Relaxed structures: CdZn2S3

Biaxial strain was applied to CdZn2S3 in the (0001) plane. Positive strain is tensile. Indices refer to the conventional cell of the ordered crystal (P3m1). The atoms and the rest of the lattice relaxed, so that the only stress is the imposed one.

CdZn2S3 (P3m1), relaxed in LDA (GPAW):
{"group": "P3m1", "cell": {"a": 3.831, "c": 9.508}, "sites": [["Cd", "1a", 0, 0, 0.6608], ["S", "1a", 0, 0, 0.4008], ["S", "1b", "1/3", "2/3", 0.7697], ["S", "1c", "2/3", "1/3", 0.0842], ["Zn", "1b", "1/3", "2/3", 0.0093], ["Zn", "1c", "2/3", "1/3", 0.3251]]}

CdZn2S3 (P3m1), -2.4% biaxial strain in the (0001) plane, relaxed in PBE (VASP):
{"group": "P3m1", "cell": {"a": 3.857, "c": 9.942}, "sites": [["Cd", "1a", 0, 0, 0.6585], ["S", "1a", 0, 0, 0.4029], ["S", "1b", "1/3", "2/3", 0.7721], ["S", "1c", "2/3", "1/3", 0.0866], ["Zn", "1b", "1/3", "2/3", 0.0072], ["Zn", "1c", "2/3", "1/3", 0.3226]]}

CdZn2S3 (P3m1), -2.4% biaxial strain in the (0001) plane, relaxed in LDA (GPAW):
{"group": "P3m1", "cell": {"a": 3.74, "c": 9.676}, "sites": [["Cd", "1a", 0, 0, 0.6571], ["S", "1a", 0, 0, 0.4031], ["S", "1b", "1/3", "2/3", 0.7729], ["S", "1c", "2/3", "1/3", 0.087], ["Zn", "1b", "1/3", "2/3", 0.0073], ["Zn", "1c", "2/3", "1/3", 0.3226]]}

CdZn2S3 (P3m1), -1.2% biaxial strain in the (0001) plane, relaxed in PBE (VASP):
{"group": "P3m1", "cell": {"a": 3.905, "c": 9.863}, "sites": [["Cd", "1a", 0, 0, 0.6603], ["S", "1a", 0, 0, 0.402], ["S", "1b", "1/3", "2/3", 0.7707], ["S", "1c", "2/3", "1/3", 0.0853], ["Zn", "1b", "1/3", "2/3", 0.0081], ["Zn", "1c", "2/3", "1/3", 0.3237]]}

CdZn2S3 (P3m1), -1.2% biaxial strain in the (0001) plane, relaxed in LDA (GPAW):
{"group": "P3m1", "cell": {"a": 3.786, "c": 9.591}, "sites": [["Cd", "1a", 0, 0, 0.6589], ["S", "1a", 0, 0, 0.4019], ["S", "1b", "1/3", "2/3", 0.7713], ["S", "1c", "2/3", "1/3", 0.0856], ["Zn", "1b", "1/3", "2/3", 0.0084], ["Zn", "1c", "2/3", "1/3", 0.3239]]}

CdZn2S3 (P3m1), +1.2% biaxial strain in the (0001) plane, relaxed in PBE (VASP):
{"group": "P3m1", "cell": {"a": 3.999, "c": 9.709}, "sites": [["Cd", "1a", 0, 0, 0.6637], ["S", "1a", 0, 0, 0.4003], ["S", "1b", "1/3", "2/3", 0.7677], ["S", "1c", "2/3", "1/3", 0.083], ["Zn", "1b", "1/3", "2/3", 0.0095], ["Zn", "1c", "2/3", "1/3", 0.3257]]}

CdZn2S3 (P3m1), +1.2% biaxial strain in the (0001) plane, relaxed in LDA (GPAW):
{"group": "P3m1", "cell": {"a": 3.878, "c": 9.425}, "sites": [["Cd", "1a", 0, 0, 0.6627], ["S", "1a", 0, 0, 0.3998], ["S", "1b", "1/3", "2/3", 0.7681], ["S", "1c", "2/3", "1/3", 0.0829], ["Zn", "1b", "1/3", "2/3", 0.0102], ["Zn", "1c", "2/3", "1/3", 0.3262]]}

CdZn2S3 (P3m1), +2.4% biaxial strain in the (0001) plane, relaxed in PBE (VASP):
{"group": "P3m1", "cell": {"a": 4.047, "c": 9.635}, "sites": [["Cd", "1a", 0, 0, 0.6654], ["S", "1a", 0, 0, 0.3996], ["S", "1b", "1/3", "2/3", 0.7663], ["S", "1c", "2/3", "1/3", 0.082], ["Zn", "1b", "1/3", "2/3", 0.0101], ["Zn", "1c", "2/3", "1/3", 0.3266]]}

CdZn2S3 (P3m1), +2.4% biaxial strain in the (0001) plane, relaxed in LDA (GPAW):
{"group": "P3m1", "cell": {"a": 3.924, "c": 9.346}, "sites": [["Cd", "1a", 0, 0, 0.6647], ["S", "1a", 0, 0, 0.399], ["S", "1b", "1/3", "2/3", 0.7664], ["S", "1c", "2/3", "1/3", 0.0817], ["Zn", "1b", "1/3", "2/3", 0.0109], ["Zn", "1c", "2/3", "1/3", 0.3273]]}

CdZn2S3 (P3m1), +2.4% biaxial strain in the (0001) plane, other dimensions held, relaxed in PBE (VASP):
{"group": "P3m1", "cell": {"a": 4.047, "c": 9.785}, "sites": [["Cd", "1a", 0, 0, 0.6646], ["S", "1a", 0, 0, 0.4007], ["S", "1b", "1/3", "2/3", 0.7671], ["S", "1c", "2/3", "1/3", 0.083], ["Zn", "1b", "1/3", "2/3", 0.0089], ["Zn", "1c", "2/3", "1/3", 0.3257]]}

CdZn2S3 (P3m1), +2.4% biaxial strain in the (0001) plane, other dimensions held, relaxed in LDA (GPAW):
{"group": "P3m1", "cell": {"a": 3.924, "c": 9.509}, "sites": [["Cd", "1a", 0, 0, 0.6637], ["S", "1a", 0, 0, 0.4003], ["S", "1b", "1/3", "2/3", 0.7674], ["S", "1c", "2/3", "1/3", 0.0829], ["Zn", "1b", "1/3", "2/3", 0.0095], ["Zn", "1c", "2/3", "1/3", 0.3261]]}
